Relaxed structures: Ca3Ni4Sn4

One point defect at a time was put into Ca3Ni4Sn4: Ni vacancy; Ca-on-Sn antisite. The perfect cell has 33 atoms. Its lattice was held, and the atoms relaxed.

Ca3Ni4Sn4 (I-43m), relaxed in r2SCAN:
{"group": "I-43m", "cell": {"a": 7.717}, "sites": [["Ca", "6b", 0, 0, 0.5], ["Ni", "8c", 0.121, 0.121, 0.879], ["Sn", "8c", 0.1961, 0.1961, 0.1961]]}

Ca3Ni4Sn4 (I-43m), relaxed in PBEsol:
{"group": "I-43m", "cell": {"a": 7.665}, "sites": [["Ca", "6b", 0, 0, 0.5], ["Ni", "8c", 0.1198, 0.1198, 0.1198], ["Sn", "8c", 0.1972, 0.1972, 0.8028]]}

Ca3Ni4Sn4 (I-43m), relaxed in r2SCAN+rVV10:
{"group": "I-43m", "cell": {"a": 7.686}, "sites": [["Ca", "6b", 0, 0, 0.5], ["Ni", "8c", 0.1206, 0.1206, 0.8794], ["Sn", "8c", 0.1965, 0.1965, 0.1965]]}

A neutral Ni vacancy in Ca3Ni4Sn4 (I-43m), 33-atom cell, relaxed in r2SCAN:
32
Lattice="0 0 -7.7174 0 7.7174 0 11.5761 3.8587 3.8587" pbc="T T T"
Ni 0.936 6.791 -6.764
Sn 1.326 1.535 -6.183
Sn 5.33 2.308 -5.409
Sn 2.349 5.362 -5.375
Ni 2.904 2.899 -4.818
Ni 4.803 4.781 -4.804
Ca 7.666 3.813 -3.904
Ca 7.743 7.676 -3.853
Ca 3.837 7.698 -3.841
Ca 11.521 7.83 -3.794
Ni 4.803 2.913 -2.937
Ni 2.955 4.778 -2.939
Sn 2.349 2.342 -2.355
Sn 5.393 5.37 -2.347
Sn 10.047 10.247 -2.31
Sn 9.402 6.076 -1.641
Sn 1.524 6.215 -1.502
Sn 6.22 9.199 -1.524
Ni 6.863 6.765 -0.952
Ni 8.694 8.603 -0.976
Ni 0.936 0.953 -0.926
Ca 3.837 3.877 -0.019
Ca 7.743 3.864 -0.041
Ca 11.571 7.729 0.012
Ca 11.521 3.924 0.112
Ca 3.813 7.776 0.059
Ni 8.694 6.742 0.886
Ni 6.808 8.632 0.915
Sn 6.22 6.193 1.482
Sn 9.236 9.21 1.492
Sn 10.047 5.407 2.53
Ni 10.627 10.642 2.925

A neutral Ni vacancy in Ca3Ni4Sn4 (I-43m), 33-atom cell, relaxed in PBEsol:
32
Lattice="0 0 -7.665 0 7.665 0 11.4975 3.8325 3.8325" pbc="T T T"
Ni 0.919 6.76 -6.729
Sn 1.287 1.54 -6.125
Sn 5.293 2.274 -5.391
Sn 2.322 5.335 -5.347
Ni 2.885 2.883 -4.782
Ni 4.762 4.734 -4.771
Ca 7.599 3.77 -3.895
Ca 3.807 7.643 -3.813
Ca 7.69 7.621 -3.832
Ca 11.438 7.806 -3.762
Ni 4.762 2.894 -2.931
Ni 2.946 4.737 -2.928
Sn 2.322 2.318 -2.33
Sn 5.369 5.339 -2.326
Sn 9.967 10.208 -2.278
Sn 9.364 6.006 -1.659
Sn 1.532 6.166 -1.499
Sn 6.174 9.137 -1.525
Ni 8.644 8.532 -0.97
Ni 0.919 0.936 -0.905
Ni 6.847 6.718 -0.947
Ca 7.69 3.833 -0.044
Ca 3.807 3.852 -0.022
Ca 11.491 7.677 0.012
Ca 11.438 3.903 0.141
Ca 3.779 7.735 0.07
Ni 8.644 6.695 0.867
Ni 6.78 8.56 0.895
Sn 6.174 6.14 1.472
Sn 9.187 9.154 1.489
Sn 9.967 5.387 2.543
Ni 10.569 10.583 2.918

A neutral Ni vacancy in Ca3Ni4Sn4 (I-43m), 33-atom cell, relaxed in r2SCAN+rVV10:
32
Lattice="0 0 -7.6858 0 7.6858 0 11.5287 3.8429 3.8429" pbc="T T T"
Ni 0.928 6.77 -6.739
Sn 1.311 1.534 -6.151
Sn 5.31 2.293 -5.393
Sn 2.335 5.344 -5.356
Ni 2.894 2.889 -4.797
Ni 4.78 4.757 -4.784
Ca 7.63 3.794 -3.892
Ca 7.71 7.645 -3.84
Ca 3.82 7.666 -3.825
Ca 11.473 7.806 -3.776
Ni 4.78 2.901 -2.929
Ni 2.946 4.756 -2.93
Sn 2.335 2.329 -2.342
Sn 5.374 5.351 -2.335
Sn 10.001 10.214 -2.294
Sn 9.375 6.038 -1.648
Sn 1.523 6.188 -1.498
Sn 6.193 9.162 -1.522
Ni 8.661 8.562 -0.973
Ni 0.928 0.947 -0.916
Ni 6.846 6.736 -0.949
Ca 7.71 3.846 -0.04
Ca 3.82 3.861 -0.02
Ca 11.523 7.698 0.012
Ca 11.473 3.909 0.12
Ca 3.795 7.748 0.062
Ni 8.661 6.713 0.876
Ni 6.787 8.592 0.907
Sn 6.193 6.164 1.476
Sn 9.203 9.175 1.489
Sn 10.001 5.391 2.528
Ni 10.587 10.604 2.918

A neutral Ca-on-Sn antisite in Ca3Ni4Sn4 (I-43m), 33-atom cell, relaxed in r2SCAN:
33
Lattice="0 0 -7.7174 0 7.7174 0 11.5761 3.8587 3.8587" pbc="T T T"
Ni 0.969 6.777 -6.791
Sn 1.327 1.597 -6.121
Sn 5.303 2.334 -5.384
Sn 2.38 5.392 -5.356
Ni 2.91 2.922 -4.795
Ni 4.8 4.778 -4.775
Ca 7.755 3.736 -3.981
Ca 7.612 7.76 -3.934
Ca 0.105 3.94 -3.777
Ca 0.067 7.6 -3.815
Ca 3.871 7.7 -3.751
Ni 10.68 4.603 -3.114
Ni 4.8 2.943 -2.94
Ni 2.987 4.792 -2.926
Sn 5.538 5.344 -2.374
Sn 2.38 2.361 -2.325
Sn 10.056 9.975 -2.333
Sn 1.635 6.233 -1.484
Ca 9.293 6.174 -1.544
Sn 6.137 9.218 -1.529
Ni 0.969 0.927 -0.941
Ni 6.68 6.859 -0.859
Ni 8.543 8.718 -0.882
Ca 0.067 3.903 -0.118
Ca 7.612 3.783 0.042
Ca 3.871 3.966 -0.017
Ca 3.773 7.879 0.162
Ni 6.782 8.664 0.947
Ni 8.543 6.835 1.001
Sn 6.137 6.189 1.501
Sn 9.26 9.214 1.497
Sn 10.056 5.384 2.257
Ni 10.746 10.577 2.86

A neutral Ca-on-Sn antisite in Ca3Ni4Sn4 (I-43m), 33-atom cell, relaxed in PBEsol:
33
Lattice="0 0 -7.665 0 7.665 0 11.4975 3.8325 3.8325" pbc="T T T"
Ni 0.951 6.742 -6.75
Sn 1.34 1.587 -6.078
Sn 5.279 2.311 -5.354
Sn 2.351 5.36 -5.331
Ni 2.899 2.911 -4.754
Ni 4.757 4.737 -4.736
Ca 7.698 3.72 -3.945
Ca 7.57 7.701 -3.901
Ca 0.064 7.555 -3.791
Ca 0.095 3.916 -3.749
Ca 3.844 7.65 -3.744
Ni 10.603 4.584 -3.081
Ni 4.757 2.929 -2.928
Ni 2.969 4.752 -2.913
Sn 2.351 2.334 -2.305
Sn 5.488 5.318 -2.347
Sn 9.983 9.906 -2.313
Ca 9.243 6.129 -1.536
Sn 1.629 6.183 -1.482
Sn 6.091 9.165 -1.526
Ni 0.951 0.915 -0.922
Ni 6.655 6.814 -0.851
Ni 8.485 8.643 -0.872
Ca 0.064 3.874 -0.11
Ca 7.57 3.764 0.036
Ca 3.844 3.921 -0.015
Ca 3.757 7.809 0.144
Ni 6.738 8.599 0.934
Ni 8.485 6.793 0.979
Sn 6.091 6.139 1.5
Sn 9.199 9.164 1.499
Sn 9.983 5.352 2.241
Ni 10.676 10.516 2.851

A neutral Ca-on-Sn antisite in Ca3Ni4Sn4 (I-43m), 33-atom cell, relaxed in r2SCAN+rVV10:
33
Lattice="0 0 -7.6858 0 7.6858 0 11.5287 3.8429 3.8429" pbc="T T T"
Ni 0.961 6.753 -6.764
Sn 1.325 1.593 -6.093
Sn 5.284 2.321 -5.365
Sn 2.366 5.372 -5.337
Ni 2.901 2.913 -4.773
Ni 4.777 4.756 -4.753
Ca 7.722 3.72 -3.966
Ca 7.586 7.724 -3.913
Ca 0.099 3.922 -3.764
Ca 0.068 7.568 -3.8
Ca 3.856 7.669 -3.74
Ni 10.632 4.589 -3.097
Ni 4.777 2.933 -2.93
Ni 2.976 4.77 -2.916
Sn 5.516 5.324 -2.362
Sn 2.366 2.348 -2.313
Sn 10.013 9.931 -2.323
Ca 9.258 6.147 -1.539
Sn 1.632 6.206 -1.48
Sn 6.109 9.184 -1.523
Ni 0.961 0.922 -0.933
Ni 6.657 6.831 -0.855
Ni 8.508 8.677 -0.878
Ca 0.068 3.885 -0.118
Ca 7.586 3.773 0.039
Ca 3.856 3.946 -0.017
Ca 3.759 7.845 0.159
Ni 6.756 8.627 0.942
Ni 8.508 6.808 0.991
Sn 6.109 6.162 1.499
Sn 9.223 9.181 1.495
Sn 10.013 5.363 2.245
Ni 10.702 10.538 2.852
